Tetragonal TlNaPb2I6 from first principles

TlNaPb2I6 was modelled from CsKPb2I6 (P4/mmm; itself made from CsPbI3 by substitution) by replacing Cs by Tl, then replacing K by Na.

Method
The geometry is from PBEsol (our DFT code, 420 eV cutoff) under symmetry constraints. Single-point runs followed with the hybrid HSE06@PBE (GPAW). Values from the machine-learned potential PET-MAD-S 1.6 follow a separate relaxation.

Computing times, on virtual CPUs of a shared Intel Xeon (Granite Rapids) server
Method | k-points | One run
PBEsol (our DFT code) | 4×4×2 | 82 s on 1 CPU
HSE06@PBE (GPAW) | 2×2×1 | not given
PET-MAD-S 1.6 | n/a | under 1 s on 1 CPU
One run is the wall time to compute the 10-atom cell from scratch, at fixed geometry with those k-points, plus any analysis of its bands, orbitals and charges, which differs between methods.

A machine-learned potential finds that this structure, once disturbed, distorts and gains at least 153 meV per atom. Spin-orbit coupling is left out of the properties listed below, though the crystal holds I, Pb and Tl. The formation energy's elemental references include the I2 molecule.

Structure
The crystal is tetragonal (P4/mmm). Its primitive cell in POSCAR format:
TlNaPb2I6
1.0
6.1949 0 0
0 6.1949 0
0 0 12.4561
Na I Tl Pb
1 6 1 2
Direct
0.5 0.5 0
0 0 0
0 0.5 0.7278
0.5 0 0.7278
0 0 0.5
0 0.5 0.2722
0.5 0 0.2722
0.5 0.5 0.5
0 0 0.7476
0 0 0.2524

Pb has 6 I at 3.08 to 3.14 Å.

Properties
Band gap (eV): PBEsol gives 1.27, HSE06@PBE gives 1.79
Formation energy (eV/atom): PBEsol gives −0.728, PET-MAD-S 1.6 gives −0.853
Volume per atom (Å³): PBEsol gives 47.80, PET-MAD-S 1.6 gives 49.59
Highest TO phonon at Γ (cm⁻¹): PBEsol gives 124, PET-MAD-S 1.6 gives 128

In PBEsol the gap is direct; the valence edge is mainly I p and Pb s; the conduction edge is mainly Pb p.

Stability
At 0 K, PBEsol finds it unstable, with imaginary vibration at the zone centre (down to 77i cm⁻¹).